Hexagonal CoSb6S2 from first principles

CoSb6S2 was built from CoAs6Te2 (P-62m; itself made from Sc6FeTe2 by substitution) by replacing As by Sb, then replacing Te by S.

LDA: plane-wave DFT (VASP), gave the structure
PET-OMat-S: machine-learned potential, relaxed for itself
r2SCAN: meta-GGA DFT (our DFT code), relaxed for itself

Computing times, on virtual CPUs of a shared Intel Xeon (Granite Rapids) server
Method | k-points | One run
LDA (VASP) | 4×4×8 | not given
r2SCAN (our DFT code) | 4×4×8 | 56 s on 1 CPU
PET-OMat-S | n/a | under 1 s on 1 CPU
One run is the wall time to compute the 9-atom cell from scratch, at fixed geometry with those k-points, plus any analysis of its bands, orbitals and charges, which differs between methods.

A machine-learned potential finds that this structure, once disturbed, distorts and gains at least 179 meV per atom. The density of states is a broadened average over interpolated bands, and can be 20% or more from the value at the Fermi level itself. The properties listed below are for a state with no moment on Co. The formation energy's elemental references include the S8 molecule.

The crystal is hexagonal (P-62m). Its primitive cell in extended XYZ format, in Å:
9
Lattice="7.8302 0 0 -3.9151 6.7812 0 0 0 3.729" pbc="T T T"
Co 0 0 0
Sb 1.888 0 1.865
Sb 2.971 5.146 1.865
Sb -0.944 1.635 1.865
Sb 4.969 0 0
Sb 1.431 2.478 0
Sb -2.485 4.303 0
S 0 4.521 1.865
S 3.915 2.26 1.865

At 0 K, LDA in our DFT code finds it unstable, with imaginary vibration at the zone centre (down to 168i cm⁻¹). In LDA it is unstable against its elements.

Formation energy (eV/atom): LDA gives 0.136, PET-OMat-S gives 0.231, r2SCAN gives 0.341
Volume per atom (Å³): LDA gives 22.00, PET-OMat-S gives 23.87, r2SCAN gives 23.95
Density of states at E_F (states/eV per atom): LDA gives 0.75, r2SCAN gives 0.53
Highest phonon at Γ (cm⁻¹): PET-OMat-S gives 158

It has no band gap in LDA, and the states at the Fermi level are mainly Co d, Sb p and S p.